Relaxed structures: Mg3ZnSn2O8

One point defect at a time was put into Mg3ZnSn2O8: O vacancy (next to 1 Mg, 2 Sn and 1 Zn); O vacancy (next to 2 Mg, 1 Sn and 1 Zn); Sn vacancy. The perfect cell has 28 atoms. Its lattice was held, and the atoms relaxed.

Mg3ZnSn2O8 (Imm2), relaxed in r2SCAN:
{"group": "Imm2", "cell": {"a": 6.027, "b": 6.218, "c": 8.591}, "sites": [["Mg", "2b", 0, 0.5, 0.2376], ["Mg", "4c", 0.2484, 0, 0.1246], ["O", "4c", 0.2331, 0, 0.8785], ["O", "4c", 0.2339, 0.5, 0.8704], ["O", "4d", 0, 0.2319, 0.1107], ["O", "4d", 0, 0.2693, 0.6387], ["Sn", "4d", 0, 0.2496, 0.8754], ["Zn", "2a", 0, 0, 0.5156]]}

Mg3ZnSn2O8 (Imm2), relaxed in PBEsol:
{"group": "Imm2", "cell": {"a": 6.033, "b": 6.229, "c": 8.608}, "sites": [["Mg", "2b", 0, 0.5, 0.2366], ["Mg", "4c", 0.2483, 0, 0.1245], ["O", "4c", 0.234, 0, 0.8786], ["O", "4c", 0.2353, 0.5, 0.8706], ["O", "4d", 0, 0.2314, 0.1109], ["O", "4d", 0, 0.2692, 0.6383], ["Sn", "4d", 0, 0.2495, 0.8755], ["Zn", "2a", 0, 0, 0.5167]]}

Mg3ZnSn2O8 (Imm2), relaxed in r2SCAN+D3(BJ):
{"group": "Imm2", "cell": {"a": 6.002, "b": 6.201, "c": 8.559}, "sites": [["Mg", "2b", 0, 0.5, 0.2377], ["Mg", "4c", 0.2485, 0, 0.1246], ["O", "4c", 0.2336, 0, 0.8786], ["O", "4c", 0.2344, 0.5, 0.8703], ["O", "4d", 0, 0.2319, 0.1112], ["O", "4d", 0, 0.2693, 0.6383], ["Sn", "4d", 0, 0.2496, 0.8754], ["Zn", "2a", 0, 0, 0.5155]]}

A neutral O vacancy (next to 1 Mg, 2 Sn and 1 Zn) in Mg3ZnSn2O8 (Imm2), 28-atom cell, relaxed in r2SCAN:
27
Lattice="0 6.027 0 6.218 0 0 0 0 -8.5913" pbc="T T T"
O 0 4.641 -7.55
O 0 1.398 -7.508
O 3.109 1.412 -7.473
O 3.109 4.624 -7.481
Sn 1.562 6.026 -7.53
Sn 4.656 6.026 -7.53
Mg 0 3.019 -6.353
O 1.684 0.004 -5.49
O 4.534 0.004 -5.49
Mg 3.109 1.535 -5.369
O 1.661 3.023 -5.273
O 4.557 3.023 -5.273
Mg 3.109 4.498 -5.328
Zn 0 5.882 -4.552
O 3.109 1.562 -3.265
Sn 1.486 2.937 -3.226
Sn 4.732 2.937 -3.226
O 3.109 4.313 -3.232
O 0 4.546 -3.17
Mg 3.109 5.971 -2.071
O 1.419 3.048 -1.151
O 4.799 3.048 -1.151
Mg 0 4.593 -1.107
O 1.435 0.059 -0.96
O 4.783 0.059 -0.96
Mg 0 1.587 -0.94
Zn 3.109 3.01 -0.139

A neutral O vacancy (next to 1 Mg, 2 Sn and 1 Zn) in Mg3ZnSn2O8 (Imm2), 28-atom cell, relaxed in PBEsol:
27
Lattice="0 6.0331 0 6.2288 0 0 0 0 -8.6077" pbc="T T T"
O 0 4.641 -7.566
O 0 1.402 -7.521
O 3.114 1.422 -7.487
O 3.114 4.62 -7.495
Sn 1.566 6.032 -7.546
Sn 4.663 6.032 -7.546
Mg 0 3.02 -6.359
O 1.688 0.003 -5.498
O 4.541 0.003 -5.498
Mg 3.114 1.537 -5.377
O 1.665 3.024 -5.283
O 4.564 3.024 -5.283
Mg 3.114 4.5 -5.339
Zn 0 5.864 -4.585
O 3.114 1.56 -3.271
Sn 1.492 2.944 -3.23
Sn 4.737 2.944 -3.23
O 3.114 4.323 -3.238
O 0 4.562 -3.178
Mg 3.114 5.978 -2.068
O 1.422 3.054 -1.145
O 4.806 3.054 -1.145
Mg 0 4.6 -1.108
O 1.435 0.062 -0.966
O 4.794 0.062 -0.966
Mg 0 1.589 -0.941
Zn 3.114 3.013 -0.146

A neutral O vacancy (next to 1 Mg, 2 Sn and 1 Zn) in Mg3ZnSn2O8 (Imm2), 28-atom cell, relaxed in r2SCAN+D3(BJ):
27
Lattice="0 6.0025 0 6.2014 0 0 0 0 -8.5593" pbc="T T T"
O 0 1.395 -7.481
O 0 4.618 -7.526
O 3.101 4.602 -7.451
Sn 1.557 6.001 -7.5
Sn 4.644 6.001 -7.5
O 3.101 1.408 -7.446
Mg 0 3.01 -6.33
O 1.678 0.007 -5.464
O 4.523 0.007 -5.464
Mg 3.101 1.529 -5.352
O 1.657 3.01 -5.258
O 4.544 3.01 -5.258
Mg 3.101 4.482 -5.306
Zn 0 5.891 -4.512
O 3.101 1.55 -3.254
Sn 1.481 2.921 -3.217
Sn 4.72 2.921 -3.217
O 3.101 4.294 -3.22
O 0 4.525 -3.16
Mg 3.101 5.942 -2.064
O 1.415 3.032 -1.147
O 4.787 3.032 -1.147
Mg 0 4.571 -1.103
O 1.432 0.057 -0.961
O 4.77 0.057 -0.961
Mg 0 1.576 -0.942
Zn 3.101 2.997 -0.14

A neutral O vacancy (next to 2 Mg, 1 Sn and 1 Zn) in Mg3ZnSn2O8 (Imm2), 28-atom cell, relaxed in r2SCAN:
27
Lattice="0 6.027 0 6.218 0 0 0 0 -8.5913" pbc="T T T"
Sn 4.597 0 -7.596
O 6.113 1.433 -7.568
O 6.113 4.594 -7.568
O 3.115 1.446 -7.462
O 3.115 4.581 -7.462
Sn 1.456 0 -7.263
Mg 0.006 3.013 -6.379
O 4.474 0 -5.509
Mg 3.222 1.593 -5.418
Mg 3.222 4.434 -5.418
O 1.704 3.013 -5.287
O 4.62 3.013 -5.218
Zn 6.142 0 -4.454
O 3.109 1.596 -3.294
Sn 1.569 3.013 -3.254
O 3.109 4.431 -3.294
O 0.026 1.59 -3.211
Sn 4.675 3.013 -3.195
O 0.026 4.437 -3.211
Mg 3.054 0 -2.002
O 1.457 3.013 -1.226
O 4.803 3.013 -1.199
O 4.771 0 -1.016
Mg 0.045 1.482 -1.04
Mg 0.045 4.545 -1.04
O 1.457 0 -0.79
Zn 3.116 3.013 -0.125

A neutral O vacancy (next to 2 Mg, 1 Sn and 1 Zn) in Mg3ZnSn2O8 (Imm2), 28-atom cell, relaxed in PBEsol:
27
Lattice="0 6.0331 0 6.2288 0 0 0 0 -8.6077" pbc="T T T"
Sn 4.607 0 -7.614
O 6.125 1.439 -7.583
O 6.125 4.594 -7.583
O 3.126 1.458 -7.481
O 3.126 4.575 -7.481
Sn 1.46 0 -7.282
Mg 0.006 3.017 -6.383
O 4.481 0 -5.517
Mg 3.224 1.594 -5.429
Mg 3.224 4.439 -5.429
O 1.708 3.017 -5.3
O 4.627 3.017 -5.227
Zn 6.13 0 -4.45
O 3.113 1.59 -3.303
Sn 1.573 3.017 -3.261
O 3.113 4.443 -3.303
O 0.026 1.584 -3.215
Sn 4.68 3.017 -3.2
O 0.026 4.449 -3.215
Mg 3.059 0 -1.998
O 1.462 3.017 -1.226
O 4.814 3.017 -1.198
O 4.786 0 -1.023
Mg 0.047 1.483 -1.041
Mg 0.047 4.55 -1.041
O 1.459 0 -0.793
Zn 3.125 3.017 -0.134

A neutral O vacancy (next to 2 Mg, 1 Sn and 1 Zn) in Mg3ZnSn2O8 (Imm2), 28-atom cell, relaxed in r2SCAN+D3(BJ):
27
Lattice="0 6.0025 0 6.2014 0 0 0 0 -8.5593" pbc="T T T"
Sn 4.581 0 -7.567
O 6.096 1.429 -7.541
O 6.096 4.573 -7.541
O 3.098 1.44 -7.43
O 3.098 4.562 -7.43
Sn 1.447 0 -7.23
Mg 0.008 3.001 -6.354
O 4.466 0 -5.486
Mg 3.212 1.584 -5.392
Mg 3.212 4.418 -5.392
O 1.7 3.001 -5.271
O 4.608 3.001 -5.202
Zn 6.158 0 -4.462
O 3.1 1.586 -3.281
O 3.1 4.416 -3.281
O 0.027 1.579 -3.2
Sn 1.564 3.001 -3.241
Sn 4.664 3.001 -3.183
O 0.027 4.424 -3.2
Mg 3.044 0 -1.996
O 1.45 3.001 -1.216
O 4.789 3.001 -1.189
O 4.757 0 -1.015
Mg 0.044 1.474 -1.038
Mg 0.044 4.528 -1.038
O 1.453 0 -0.787
Zn 3.104 3.001 -0.123

A neutral Sn vacancy in Mg3ZnSn2O8 (Imm2), 28-atom cell, spin-polarized, relaxed in r2SCAN:
27
Lattice="0 6.027 0 6.218 0 0 0 0 -8.5913" pbc="T T T"
O 6.074 1.499 -7.555
O 6.074 4.528 -7.555
Sn 4.671 0 -7.529
O 3.25 1.514 -7.486
O 3.25 4.513 -7.486
Mg 6.209 3.013 -6.303
O 4.493 0 -5.472
Mg 3.077 1.532 -5.438
Mg 3.077 4.495 -5.438
O 1.652 0 -5.247
O 1.657 3.013 -5.245
O 4.545 3.013 -5.229
Zn 6.108 0 -4.393
O 3.109 1.609 -3.274
O 3.109 4.418 -3.274
O 0.003 1.602 -3.159
Sn 1.56 3.013 -3.224
Sn 4.662 3.013 -3.224
O 0.003 4.425 -3.159
Mg 3.23 0 -2.098
O 1.442 0 -1.191
O 1.457 3.013 -1.188
O 4.784 3.013 -1.203
O 4.826 0 -0.97
Mg 0.033 1.509 -0.993
Mg 0.033 4.518 -0.993
Zn 3.114 3.013 -0.138

A neutral Sn vacancy in Mg3ZnSn2O8 (Imm2), 28-atom cell, spin-polarized, relaxed in PBEsol:
27
Lattice="0 6.0331 0 6.2288 0 0 0 0 -8.6077" pbc="T T T"
O 6.075 1.498 -7.577
O 6.075 4.535 -7.577
Sn 4.684 0 -7.545
O 3.268 1.518 -7.496
O 3.268 4.516 -7.496
Mg 6.201 3.017 -6.332
O 4.516 0 -5.46
Mg 3.056 1.523 -5.455
Mg 3.056 4.51 -5.455
O 1.657 0 -5.253
O 1.644 3.017 -5.26
O 4.538 3.017 -5.244
Zn 6.161 0 -4.424
O 3.112 1.61 -3.282
O 3.112 4.423 -3.282
O 0.001 1.598 -3.164
Sn 1.564 3.017 -3.233
Sn 4.665 3.017 -3.235
O 0.001 4.435 -3.164
Mg 3.2 0 -2.091
O 1.434 0 -1.186
O 1.481 3.017 -1.181
O 4.798 3.017 -1.201
O 4.826 0 -0.989
Mg 0.059 1.497 -0.984
Mg 0.059 4.537 -0.984
Zn 3.137 3.017 -0.118

A neutral Sn vacancy in Mg3ZnSn2O8 (Imm2), 28-atom cell, spin-polarized, relaxed in r2SCAN+D3(BJ):
27
Lattice="0 6.0025 0 6.2014 0 0 0 0 -8.5593" pbc="T T T"
Sn 4.658 0 -7.5
O 3.229 1.503 -7.461
O 6.068 1.489 -7.523
O 3.229 4.5 -7.461
O 6.068 4.513 -7.523
Mg 6.197 3.001 -6.28
O 4.476 0 -5.449
Mg 3.064 1.524 -5.42
Mg 3.064 4.478 -5.42
O 1.642 0 -5.239
O 1.653 3.001 -5.228
O 4.532 3.001 -5.215
Zn 6.091 0 -4.38
O 3.1 1.598 -3.262
O 3.1 4.404 -3.262
Sn 1.556 3.001 -3.212
Sn 4.649 3.001 -3.212
O 0.003 1.592 -3.146
O 0.003 4.411 -3.146
Mg 3.224 0 -2.087
O 1.445 0 -1.178
O 1.452 3.001 -1.181
O 4.772 3.001 -1.192
O 4.818 0 -0.97
Mg 0.038 1.502 -0.987
Mg 0.038 4.501 -0.987
Zn 3.101 3.001 -0.135
